Crystal record: NiAuSn3 (P21/c)

The starting structure is a calculated one from the Alexandria database (agm005749500).

The DFT code relaxed the cell in r2SCAN, with the DFT code's soft PAW datasets, plane waves to 500 eV, Gaussian smearing of 0.1 eV. That geometry also served for the hybrid HSE06. A copy was also relaxed with PBEsol and the machine-learned potential SevenNet-0.

Computing times, on virtual CPUs of a shared AMD EPYC server
Method | k-points | One run
r2SCAN | 5×5×4 | 2.3 min on 2 CPUs
PBEsol | 5×5×4 | 90 s on 2 CPUs
r2SCAN+rVV10 | 5×5×4 | 79 s on 2 CPUs
HSE06 | 5×5×4 | 79 s on 16 CPUs
HISS | 5×5×4 | 80 s on 16 CPUs
SevenNet-0 | n/a | under 1 s on 1 CPU
One run is the wall time to compute the 20-atom cell from scratch, at fixed geometry with those k-points, plus any analysis of its bands, orbitals and charges, which differs between methods.

The properties listed below are for a state with no moment on Ni. HSE06 tends to make a metal's bands too wide and its moments too large, so a GGA is often nearer to measurement. The density of states is a broadened average over interpolated bands, and can be 20% or more from the value at the Fermi level itself.

data_NiAuSn3
_symmetry_space_group_name_H-M 'P21/c'
_symmetry_Int_Tables_number 14
_cell_length_a 7.523
_cell_length_b 6.483
_cell_length_c 9.771
_cell_angle_alpha 90
_cell_angle_beta 119.46
_cell_angle_gamma 90
loop_
_atom_site_label
_atom_site_fract_x
_atom_site_fract_y
_atom_site_fract_z
Ni1 0.0139 0.8243 0.0738
Sn1 0.0816 0.1659 0.2336
Sn2 0.2489 0.4962 0.0962
Sn3 0.3456 0.9795 0.0657
Au1 0.6252 0.3333 0.1324

Formation energy (eV/atom): r2SCAN gives −0.034, PBEsol gives −0.170, SevenNet-0 gives −0.182
Volume per atom (Å³): r2SCAN gives 20.75, PBEsol gives 20.27, SevenNet-0 gives 21.38
Bulk modulus (GPa): PBEsol gives 87, SevenNet-0 gives 66
Density of states within 0.4 eV of E_F (states/eV per atom): r2SCAN gives 0.42, HSE06 gives 0.36, PBEsol gives 0.44
Shear modulus (GPa): PBEsol gives 24, SevenNet-0 gives 7
Debye temperature from elasticity (K): PBEsol gives 189, SevenNet-0 gives 108
Highest phonon at Γ (cm⁻¹): PBEsol gives 236, SevenNet-0 gives 196

It has no band gap in r2SCAN, and the states at the Fermi level are mainly Sn p and Ni d. It has none in HSE06 or HISS either.

At 0 K, PBEsol finds no imaginary vibration at the zone centre.